Relaxed structures: Zr2MoB6

In Zr2MoB6, every Mo atom was replaced by Nb or Ta. Each began in the structure of Zr2MoB6, and the atoms and the lattice relaxed within its symmetry.

Zr2MoB6 (P6/mmm), relaxed in MS1 (VASP):
{"group": "P6/mmm", "cell": {"a": 5.328, "c": 3.564}, "sites": [["B", "6k", 0, 0.328, 0.5], ["Mo", "1a", 0, 0, 0], ["Zr", "2c", "1/3", "2/3", 0]]}

Zr2NbB6 (P6/mmm), relaxed in r2SCAN (our DFT code):
{"group": "P6/mmm", "cell": {"a": 5.443, "c": 3.474}, "sites": [["B", "6k", 0, 0.3305, 0.5], ["Nb", "1a", 0, 0, 0], ["Zr", "2c", "1/3", "2/3", 0]]}

Zr2NbB6 (P6/mmm), relaxed in MS1 (VASP):
{"group": "P6/mmm", "cell": {"a": 5.418, "c": 3.491}, "sites": [["B", "6k", 0, 0.3306, 0.5], ["Nb", "1a", 0, 0, 0], ["Zr", "2c", "1/3", "2/3", 0]]}

Zr2TaB6 (P6/mmm), relaxed in r2SCAN (our DFT code):
{"group": "P6/mmm", "cell": {"a": 5.437, "c": 3.461}, "sites": [["B", "6k", 0, 0.3297, 0.5], ["Ta", "1a", 0, 0, 0], ["Zr", "2c", "1/3", "2/3", 0]]}

Zr2TaB6 (P6/mmm), relaxed in MS1 (VASP):
{"group": "P6/mmm", "cell": {"a": 5.41, "c": 3.481}, "sites": [["B", "6k", 0, 0.3298, 0.5], ["Ta", "1a", 0, 0, 0], ["Zr", "2c", "1/3", "2/3", 0]]}
